Relaxed structures: PbGe14Si

Hydrostatic pressure was applied to PbGe14Si. The atoms and the lattice relaxed at each pressure.

PbGe14Si (P3m1), at 1 GPa, relaxed in r2SCAN (VASP):
{"group": "P3m1", "cell": {"a": 4.022, "c": 26.625}, "sites": [["Ge", "1a", 0, 0, 0.4321], ["Ge", "1a", 0, 0, 0.8296], ["Ge", "1b", "1/3", "2/3", 0.0406], ["Ge", "1b", "1/3", "2/3", 0.1944], ["Ge", "1b", "1/3", "2/3", 0.2853], ["Ge", "1b", "1/3", "2/3", 0.4622], ["Ge", "1b", "1/3", "2/3", 0.5541], ["Ge", "1b", "1/3", "2/3", 0.7073], ["Ge", "1b", "1/3", "2/3", 0.799], ["Ge", "1b", "1/3", "2/3", 0.9487], ["Ge", "1c", "2/3", "1/3", 0.071], ["Ge", "1c", "2/3", "1/3", 0.1639], ["Ge", "1c", "2/3", "1/3", 0.5843], ["Ge", "1c", "2/3", "1/3", 0.6771], ["Pb", "1a", 0, 0, 0.3301], ["Si", "1a", 0, 0, 0.9203]]}

PbGe14Si (P3m1), at 1 GPa, relaxed in PBEsol (GPAW):
{"group": "P3m1", "cell": {"a": 4.025, "c": 26.635}, "sites": [["Ge", "1a", 0, 0, 0.4318], ["Ge", "1a", 0, 0, 0.8296], ["Ge", "1b", "1/3", "2/3", 0.0407], ["Ge", "1b", "1/3", "2/3", 0.1944], ["Ge", "1b", "1/3", "2/3", 0.2855], ["Ge", "1b", "1/3", "2/3", 0.462], ["Ge", "1b", "1/3", "2/3", 0.5539], ["Ge", "1b", "1/3", "2/3", 0.7073], ["Ge", "1b", "1/3", "2/3", 0.7991], ["Ge", "1b", "1/3", "2/3", 0.9487], ["Ge", "1c", "2/3", "1/3", 0.071], ["Ge", "1c", "2/3", "1/3", 0.1639], ["Ge", "1c", "2/3", "1/3", 0.5842], ["Ge", "1c", "2/3", "1/3", 0.6771], ["Pb", "1a", 0, 0, 0.3303], ["Si", "1a", 0, 0, 0.9205]]}

PbGe14Si (P3m1), at 2 GPa, relaxed in r2SCAN (VASP):
{"group": "P3m1", "cell": {"a": 4.004, "c": 26.508}, "sites": [["Ge", "1a", 0, 0, 0.4321], ["Ge", "1a", 0, 0, 0.8296], ["Ge", "1b", "1/3", "2/3", 0.0406], ["Ge", "1b", "1/3", "2/3", 0.1943], ["Ge", "1b", "1/3", "2/3", 0.2852], ["Ge", "1b", "1/3", "2/3", 0.4622], ["Ge", "1b", "1/3", "2/3", 0.5541], ["Ge", "1b", "1/3", "2/3", 0.7074], ["Ge", "1b", "1/3", "2/3", 0.799], ["Ge", "1b", "1/3", "2/3", 0.9487], ["Ge", "1c", "2/3", "1/3", 0.071], ["Ge", "1c", "2/3", "1/3", 0.1638], ["Ge", "1c", "2/3", "1/3", 0.5843], ["Ge", "1c", "2/3", "1/3", 0.6771], ["Pb", "1a", 0, 0, 0.3302], ["Si", "1a", 0, 0, 0.9204]]}

PbGe14Si (P3m1), at 2 GPa, relaxed in PBEsol (GPAW):
{"group": "P3m1", "cell": {"a": 4.006, "c": 26.516}, "sites": [["Ge", "1a", 0, 0, 0.4318], ["Ge", "1a", 0, 0, 0.8296], ["Ge", "1b", "1/3", "2/3", 0.0407], ["Ge", "1b", "1/3", "2/3", 0.1944], ["Ge", "1b", "1/3", "2/3", 0.2855], ["Ge", "1b", "1/3", "2/3", 0.462], ["Ge", "1b", "1/3", "2/3", 0.5539], ["Ge", "1b", "1/3", "2/3", 0.7073], ["Ge", "1b", "1/3", "2/3", 0.7991], ["Ge", "1b", "1/3", "2/3", 0.9487], ["Ge", "1c", "2/3", "1/3", 0.071], ["Ge", "1c", "2/3", "1/3", 0.1639], ["Ge", "1c", "2/3", "1/3", 0.5842], ["Ge", "1c", "2/3", "1/3", 0.6771], ["Pb", "1a", 0, 0, 0.3305], ["Si", "1a", 0, 0, 0.9205]]}

PbGe14Si (P3m1), at 3 GPa, relaxed in r2SCAN (VASP):
{"group": "P3m1", "cell": {"a": 3.986, "c": 26.399}, "sites": [["Ge", "1a", 0, 0, 0.4321], ["Ge", "1a", 0, 0, 0.8296], ["Ge", "1b", "1/3", "2/3", 0.0406], ["Ge", "1b", "1/3", "2/3", 0.1943], ["Ge", "1b", "1/3", "2/3", 0.2852], ["Ge", "1b", "1/3", "2/3", 0.4622], ["Ge", "1b", "1/3", "2/3", 0.5541], ["Ge", "1b", "1/3", "2/3", 0.7074], ["Ge", "1b", "1/3", "2/3", 0.799], ["Ge", "1b", "1/3", "2/3", 0.9486], ["Ge", "1c", "2/3", "1/3", 0.0709], ["Ge", "1c", "2/3", "1/3", 0.1638], ["Ge", "1c", "2/3", "1/3", 0.5844], ["Ge", "1c", "2/3", "1/3", 0.6771], ["Pb", "1a", 0, 0, 0.3304], ["Si", "1a", 0, 0, 0.9204]]}

PbGe14Si (P3m1), at 3 GPa, relaxed in PBEsol (GPAW):
{"group": "P3m1", "cell": {"a": 3.988, "c": 26.404}, "sites": [["Ge", "1a", 0, 0, 0.4318], ["Ge", "1a", 0, 0, 0.8296], ["Ge", "1b", "1/3", "2/3", 0.0407], ["Ge", "1b", "1/3", "2/3", 0.1944], ["Ge", "1b", "1/3", "2/3", 0.2855], ["Ge", "1b", "1/3", "2/3", 0.4619], ["Ge", "1b", "1/3", "2/3", 0.5539], ["Ge", "1b", "1/3", "2/3", 0.7073], ["Ge", "1b", "1/3", "2/3", 0.7991], ["Ge", "1b", "1/3", "2/3", 0.9487], ["Ge", "1c", "2/3", "1/3", 0.071], ["Ge", "1c", "2/3", "1/3", 0.1639], ["Ge", "1c", "2/3", "1/3", 0.5842], ["Ge", "1c", "2/3", "1/3", 0.677], ["Pb", "1a", 0, 0, 0.3306], ["Si", "1a", 0, 0, 0.9205]]}
